Relaxed structures: TlCuTiTe3

In TlCuTiTe3, every Te atom was replaced by S or Se. Each began in the structure of TlCuTiTe3, and the atoms and the lattice relaxed within its symmetry.

TlCuTiTe3 (P21/m), relaxed in HSE06 (VASP):
{"group": "P2_1/m", "cell": {"a": 8.594, "b": 3.996, "c": 10.532, "beta": 113.13}, "sites": [["Cu", "2e", 0.4205, 0.75, 0.8988], ["Te", "2e", 0.0447, 0.25, 0.3812], ["Te", "2e", 0.2469, 0.25, 0.9397], ["Te", "2e", 0.4164, 0.75, 0.6512], ["Ti", "2e", 0.2071, 0.25, 0.6753], ["Tl", "2e", 0.2204, 0.75, 0.2127]]}

TlCuTiTe3 (P21/m), relaxed in PBEsol (VASP):
{"group": "P2_1/m", "cell": {"a": 8.539, "b": 3.879, "c": 10.235, "beta": 112.9}, "sites": [["Cu", "2e", 0.4232, 0.75, 0.8996], ["Te", "2e", 0.0429, 0.25, 0.3787], ["Te", "2e", 0.2472, 0.25, 0.9459], ["Te", "2e", 0.4288, 0.75, 0.6495], ["Ti", "2e", 0.2149, 0.25, 0.6758], ["Tl", "2e", 0.2175, 0.75, 0.2146]]}

TlCuTiS3 (P21/m), relaxed in PBEsol (VASP):
{"group": "P2_1/m", "cell": {"a": 8.051, "b": 3.547, "c": 8.977, "beta": 112.44}, "sites": [["Cu", "2e", 0.4213, 0.75, 0.8923], ["S", "2e", 0.0301, 0.25, 0.3639], ["S", "2e", 0.268, 0.25, 0.9428], ["S", "2e", 0.3858, 0.75, 0.6316], ["Ti", "2e", 0.1913, 0.25, 0.6616], ["Tl", "2e", 0.2604, 0.75, 0.2402]]}

TlCuTiS3 (P21/m), relaxed in r2SCAN (VASP):
{"group": "P2_1/m", "cell": {"a": 8.192, "b": 3.608, "c": 9.146, "beta": 112.79}, "sites": [["Cu", "2e", 0.421, 0.75, 0.8936], ["S", "2e", 0.0288, 0.25, 0.3649], ["S", "2e", 0.2706, 0.25, 0.9396], ["S", "2e", 0.3822, 0.75, 0.6353], ["Ti", "2e", 0.1901, 0.25, 0.6614], ["Tl", "2e", 0.2576, 0.75, 0.2385]]}

TlCuTiSe3 (P21/m), relaxed in PBEsol (VASP):
{"group": "P2_1/m", "cell": {"a": 8.235, "b": 3.689, "c": 9.397, "beta": 112.28}, "sites": [["Cu", "2e", 0.4221, 0.75, 0.8965], ["Se", "2e", 0.0346, 0.25, 0.3688], ["Se", "2e", 0.2579, 0.25, 0.9462], ["Se", "2e", 0.4004, 0.75, 0.6359], ["Ti", "2e", 0.2004, 0.25, 0.6682], ["Tl", "2e", 0.2501, 0.75, 0.2346]]}

TlCuTiSe3 (P21/m), relaxed in r2SCAN (VASP):
{"group": "P2_1/m", "cell": {"a": 8.227, "b": 3.752, "c": 9.803, "beta": 113.03}, "sites": [["Cu", "2e", 0.4228, 0.75, 0.8972], ["Se", "2e", 0.0403, 0.25, 0.3741], ["Se", "2e", 0.2559, 0.25, 0.9368], ["Se", "2e", 0.4024, 0.75, 0.647], ["Ti", "2e", 0.1979, 0.25, 0.6676], ["Tl", "2e", 0.2363, 0.75, 0.22]]}

TlCuTiSe3 (P21/m), held on the lattice of TlCuTiTe3, relaxed in HSE06 (VASP):
{"group": "P2_1/m", "cell": {"a": 8.593, "b": 3.996, "c": 10.533, "beta": 113.12}, "sites": [["Cu", "2e", 0.414, 0.75, 0.8872], ["Se", "2e", 0.0311, 0.25, 0.3851], ["Se", "2e", 0.266, 0.25, 0.9167], ["Se", "2e", 0.3858, 0.75, 0.6479], ["Ti", "2e", 0.203, 0.25, 0.6692], ["Tl", "2e", 0.2272, 0.75, 0.2693]]}

TlCuTiSe3 (P21/m), held on the lattice of TlCuTiTe3, relaxed in PBEsol (VASP):
{"group": "P2_1/m", "cell": {"a": 8.537, "b": 3.88, "c": 10.232, "beta": 112.89}, "sites": [["Cu", "2e", 0.419, 0.75, 0.8927], ["Se", "2e", 0.0318, 0.25, 0.3813], ["Se", "2e", 0.271, 0.25, 0.9321], ["Se", "2e", 0.3917, 0.75, 0.6491], ["Ti", "2e", 0.2015, 0.25, 0.6747], ["Tl", "2e", 0.2532, 0.75, 0.2808]]}

TlCuTiSe3 (P21/m), held on the lattice of TlCuTiTe3, relaxed in r2SCAN (VASP):
{"group": "P2_1/m", "cell": {"a": 8.607, "b": 4.003, "c": 10.538, "beta": 112.77}, "sites": [["Cu", "2e", 0.4172, 0.75, 0.8903], ["Se", "2e", 0.0325, 0.25, 0.3817], ["Se", "2e", 0.2735, 0.25, 0.9243], ["Se", "2e", 0.3881, 0.75, 0.6524], ["Ti", "2e", 0.2008, 0.25, 0.6727], ["Tl", "2e", 0.2415, 0.75, 0.2745]]}
